Relaxed structures: YRuIrB2

In YRuIrB2, one Ru atom in 5 was replaced by Ni, Ag or Pt. All runs used one cell of 25 atoms, in which the atoms and the lattice relaxed.

YRuIrB2 (I-4m2), relaxed in r2SCAN (VASP):
{"group": "I-4m2", "cell": {"a": 3.914, "c": 9.397}, "sites": [["B", "4e", 0, 0, 0.3382], ["Ir", "2d", 0, 0.5, 0.75], ["Ru", "2c", 0, 0.5, 0.25], ["Y", "2a", 0, 0, 0]]}

YRuIrB2 (I-4m2), relaxed in PBEsol (VASP):
{"group": "I-4m2", "cell": {"a": 3.879, "c": 9.26}, "sites": [["B", "4e", 0, 0, 0.3443], ["Ir", "2d", 0, 0.5, 0.75], ["Ru", "2c", 0, 0.5, 0.25], ["Y", "2a", 0, 0, 0]]}

Ni substituting for Ru in YRuIrB2 (I-4m2), 1 in 5, relaxed in r2SCAN (VASP):
{"group": "I-4", "cell": {"a": 8.627, "c": 9.44}, "sites": [["B", "4e", 0, 0, 0.1548], ["B", "8g", 0.1003, 0.2977, 0.3464], ["B", "8g", 0.1019, 0.3, 0.6562], ["Ir", "2d", 0, 0.5, 0.75], ["Ir", "8g", 0.099, 0.7923, 0.2505], ["Ni", "2c", 0, 0.5, 0.25], ["Ru", "8g", 0.0975, 0.8021, 0.75], ["Y", "2b", 0, 0, 0.5], ["Y", "8g", 0.0988, 0.3008, 0.0002]]}

Ni substituting for Ru in YRuIrB2 (I-4m2), 1 in 5, relaxed in PBEsol (VASP):
{"group": "I-4", "cell": {"a": 8.555, "c": 9.278}, "sites": [["B", "4e", 0, 0, 0.1498], ["B", "8g", 0.1001, 0.2983, 0.3526], ["B", "8g", 0.1019, 0.3002, 0.6497], ["Ir", "2d", 0, 0.5, 0.75], ["Ir", "8g", 0.0991, 0.7926, 0.2506], ["Ni", "2c", 0, 0.5, 0.25], ["Ru", "8g", 0.0977, 0.802, 0.7495], ["Y", "2b", 0, 0, 0.5], ["Y", "8g", 0.0985, 0.3011, 0.0004]]}

Ag substituting for Ru in YRuIrB2 (I-4m2), 1 in 5, relaxed in r2SCAN (VASP):
{"group": "I-4", "cell": {"a": 8.67, "c": 9.486}, "sites": [["Ag", "2c", 0, 0.5, 0.25], ["B", "4e", 0, 0, 0.1524], ["B", "8g", 0.1025, 0.3008, 0.6549], ["B", "8g", 0.1078, 0.2824, 0.3536], ["Ir", "2d", 0, 0.5, 0.75], ["Ir", "8g", 0.0994, 0.7943, 0.2507], ["Ru", "8g", 0.0954, 0.8013, 0.7513], ["Y", "2b", 0, 0, 0.5], ["Y", "8g", 0.1031, 0.296, 0.9975]]}

Ag substituting for Ru in YRuIrB2 (I-4m2), 1 in 5, relaxed in PBEsol (VASP):
{"group": "I-4", "cell": {"a": 8.595, "c": 9.292}, "sites": [["Ag", "2c", 0, 0.5, 0.25], ["B", "4e", 0, 0, 0.1485], ["B", "8g", 0.1026, 0.3011, 0.6466], ["B", "8g", 0.1075, 0.2844, 0.3613], ["Ir", "2d", 0, 0.5, 0.75], ["Ir", "8g", 0.0996, 0.7946, 0.2514], ["Ru", "8g", 0.096, 0.8011, 0.7499], ["Y", "2b", 0, 0, 0.5], ["Y", "8g", 0.1013, 0.2963, 0.998]]}

Pt substituting for Ru in YRuIrB2 (I-4m2), 1 in 5, relaxed in r2SCAN (VASP):
{"group": "I-4", "cell": {"a": 8.701, "c": 9.43}, "sites": [["B", "4e", 0, 0, 0.1562], ["B", "8g", 0.1009, 0.3006, 0.6566], ["B", "8g", 0.1041, 0.2907, 0.3465], ["Ir", "2d", 0, 0.5, 0.75], ["Ir", "8g", 0.1, 0.7973, 0.2504], ["Pt", "2c", 0, 0.5, 0.25], ["Ru", "8g", 0.0974, 0.8008, 0.7511], ["Y", "2b", 0, 0, 0.5], ["Y", "8g", 0.1017, 0.2984, 0.999]]}

Pt substituting for Ru in YRuIrB2 (I-4m2), 1 in 5, relaxed in PBEsol (VASP):
{"group": "I-4", "cell": {"a": 8.631, "c": 9.268}, "sites": [["B", "4e", 0, 0, 0.1517], ["B", "8g", 0.101, 0.3007, 0.6504], ["B", "8g", 0.1038, 0.2917, 0.3527], ["Ir", "2d", 0, 0.5, 0.75], ["Ir", "8g", 0.1, 0.7974, 0.2507], ["Pt", "2c", 0, 0.5, 0.25], ["Ru", "8g", 0.0977, 0.8007, 0.7504], ["Y", "2b", 0, 0, 0.5], ["Y", "8g", 0.1012, 0.2984, 0.999]]}
